Cubic Cs2TlMnF6 from first principles

The starting structure is that of Cs2TlFeF6 (Fm-3m), with Fe replaced by Mn.

PBEsol: plane-wave DFT (GPAW), gave the structure

Computing times, on virtual CPUs of a shared server
Method | k-points | One run
PBEsol (GPAW) | 6×6×6 | 1.7 min on 6 CPUs
MS2 (GPAW) | 6×6×6 | 3.2 min on 8 CPUs
One run is the wall time to compute the 10-atom cell from scratch, at fixed geometry with those k-points, plus any analysis of its bands, orbitals and charges, which differs between methods.

A machine-learned potential finds that this structure, once disturbed, distorts and gains at least 15 meV per atom. The density of states is a broadened average over interpolated bands, and can be 20% or more from the value at the Fermi level itself. PBEsol often misses the gap of magnetic compounds like this one. The formation energy's elemental references include antiferromagnetic fcc Mn. The spins were started parallel, and another order may lie lower.

Formation energy (eV/atom): PBEsol gives −2.448
Spin moment per atom (μB): PBEsol gives 0.40
Volume per atom (Å³): PBEsol gives 18.98
Density of states at E_F (states/eV per atom): PBEsol gives 0.34

It has no band gap in PBEsol, and the states at the Fermi level are mainly Mn d and F p.

data_Cs2TlMnF6
_symmetry_space_group_name_H-M 'Fm-3m'
_symmetry_Int_Tables_number 225
_cell_length_a 9.122
_cell_length_b 9.122
_cell_length_c 9.122
_cell_angle_alpha 90
_cell_angle_beta 90
_cell_angle_gamma 90
loop_
_atom_site_label
_atom_site_fract_x
_atom_site_fract_y
_atom_site_fract_z
F1 0 0 0.214
Mn1 0 0 0
Cs1 0.25 0.25 0.25
Tl1 0 0 0.5